Tetragonal KAg2SbSe4 from first principles

The starting structure is a calculated one from the Alexandria database (agm002155869).

Method
We optimised the atoms and lattice with plane-wave HSE06 in our DFT code, keeping the symmetry. We then ran r2SCAN+D4 (our DFT code) on the result. For comparison we relaxed it with r2SCAN (our DFT code) and the machine-learned potential PET-OMAD-S.

Computing times, on virtual CPUs of a shared AMD EPYC server
Method | k-points | One run
HSE06 (our DFT code) | 3×3×3 | 65 s on 2 CPUs
HSE06 (VASP) | 3×3×3 | not given
r2SCAN (our DFT code) | 7×7×7 | 2.1 min on 1 CPU
r2SCAN+D4 (our DFT code) | 7×7×7 | 1.7 min on 1 CPU
MS1 (VASP) | 7×7×7 | not given
PET-OMAD-S | n/a | under 1 s on 1 CPU
One run is the wall time to compute the 8-atom cell from scratch, at fixed geometry with those k-points, plus any analysis of its bands, orbitals and charges, which differs between methods. Semilocal runs correct the energies, forces and stresses of HSE06 (our DFT code) and HSE06 (VASP) for a coarse k-mesh, and a single run's time leaves them out.

Spin-orbit coupling is left out of the properties listed below, though the crystal holds Sb.

Structure
The crystal is tetragonal (I-42m). Its primitive cell in extended XYZ format, in Å:
8
Lattice="3.5586 -3.5586 -4.6991 -3.5586 3.5586 -4.6991 3.5586 3.5586 4.6991" pbc="T T T"
K 0 0 0
Se 1.436 1.436 -6.14
Se 1.436 -1.436 -3.258
Se 2.122 2.122 -1.441
Se -1.436 1.436 -3.258
Ag 3.559 0 -2.35
Ag 0 3.559 -2.35
Sb 0 0 -4.699

Properties
Band gap (eV): HSE06 gives 1.08, r2SCAN gives 0.28, r2SCAN+D4 gives 0.52
Formation energy (eV/atom): HSE06 gives −0.464, r2SCAN gives −0.455, PET-OMAD-S gives −0.312
Volume per atom (Å³): HSE06 gives 29.75, r2SCAN gives 28.90, PET-OMAD-S gives 28.04
Highest phonon at Γ (cm⁻¹): PET-OMAD-S gives 235

In HSE06 the gap is indirect; the conduction edge is mainly Se p, Ag s and Se s. PBEsol in our DFT code disagrees on the band gap, giving 0.00 eV.

Stability
At 0 K, PBEsol in our DFT code finds a vibration that is very soft or unstable.